Relaxed structures: Ru2Rh3Pt4

Films of Ru2Rh3Pt4 were cut with (001) or (100) faces. Each has the bulk's composition, and bare surfaces. Indices refer to the conventional cell of the ordered crystal (C2/m). The in-plane lattice was held at the bulk's, and all atoms relaxed.

Ru2Rh3Pt4 (C2/m), relaxed in PBEsol:
{"group": "C2/m", "cell": {"a": 11.482, "b": 3.822, "c": 6.104, "beta": 108.31}, "sites": [["Pt", "4i", 0.0523, 0.5, 0.3248], ["Pt", "4i", 0.2214, 0, 0.3252], ["Rh", "2a", 0, 0, 0], ["Rh", "4i", 0.1133, 0, 0.6782], ["Ru", "4i", 0.1711, 0.5, 0.9968]]}

The (001) surface of Ru2Rh3Pt4 (C2/m), 11.6 Å film, relaxed in r2SCAN:
18
Lattice="3.8404 0 0 -1.9202 5.7705 0 0 0 22.563" pbc="T T F"
Pt 1.92 1.927 6.543
Pt 0 3.839 6.519
Rh 0 0.011 6.56
Ru 0 5.713 8.322
Rh 0 1.92 8.368
Ru 1.92 3.929 8.37
Rh 0 3.855 10.235
Pt 0 0.005 10.257
Pt 1.92 1.95 10.256
Pt 1.92 0.008 12.306
Rh 0 1.928 12.328
Pt 1.92 3.833 12.307
Ru 0 0.07 14.241
Ru 1.92 1.854 14.193
Rh 0 3.863 14.195
Rh 1.92 0.002 16.002
Pt 0 1.944 16.044
Pt 1.92 3.856 16.02

The (001) surface of Ru2Rh3Pt4 (C2/m), 11.6 Å film, relaxed in PBEsol:
18
Lattice="3.8222 0 0 -1.9111 5.741 0 0 0 22.563" pbc="T T F"
Pt 0 3.826 6.547
Rh 0 0.012 6.586
Pt 1.911 1.917 6.57
Ru 0 5.691 8.345
Rh 0 1.914 8.384
Ru 1.911 3.899 8.385
Rh 0 3.835 10.247
Pt 0 0.003 10.264
Pt 1.911 1.939 10.266
Pt 1.911 0.01 12.299
Rh 0 1.919 12.315
Pt 1.911 3.815 12.297
Ru 0 0.063 14.218
Ru 1.911 1.855 14.178
Rh 0 3.84 14.179
Rh 1.911 0.001 15.977
Pt 0 1.928 16.016
Pt 1.911 3.837 15.993

The (100) surface of Ru2Rh3Pt4 (C2/m), 10.9 Å film, relaxed in r2SCAN:
18
Lattice="3.8404 0 0 0 6.1418 0 0 0 23.2771" pbc="T T F"
Pt 1.92 3.2 6.583
Ru 0 4.931 7.213
Rh 1.92 0.55 7.671
Pt 0 2.468 8.278
Rh 1.92 4.349 8.91
Pt 0 0.035 9.505
Rh 1.92 1.955 10.148
Ru 0 3.697 10.771
Pt 1.92 5.503 11.318
Pt 0 1.335 11.959
Ru 1.92 3.141 12.506
Rh 0 4.883 13.129
Pt 1.92 0.661 13.772
Rh 0 2.489 14.367
Pt 1.92 4.37 14.999
Rh 0 0.146 15.606
Ru 1.92 1.907 16.064
Pt 0 3.638 16.694

The (100) surface of Ru2Rh3Pt4 (C2/m), 10.9 Å film, relaxed in PBEsol:
18
Lattice="3.8222 0 0 0 6.1037 0 0 0 23.2771" pbc="T T F"
Pt 1.911 3.175 6.609
Ru 0 4.9 7.228
Rh 1.911 0.563 7.693
Pt 0 2.459 8.296
Rh 1.911 4.327 8.928
Pt 0 0.034 9.513
Rh 1.911 1.938 10.15
Ru 0 3.676 10.773
Pt 1.911 5.473 11.324
Pt 0 1.323 11.953
Ru 1.911 3.119 12.504
Rh 0 4.857 13.127
Pt 1.911 0.658 13.764
Rh 0 2.469 14.349
Pt 1.911 4.337 14.981
Rh 0 0.129 15.584
Ru 1.911 1.896 16.05
Pt 0 3.621 16.668
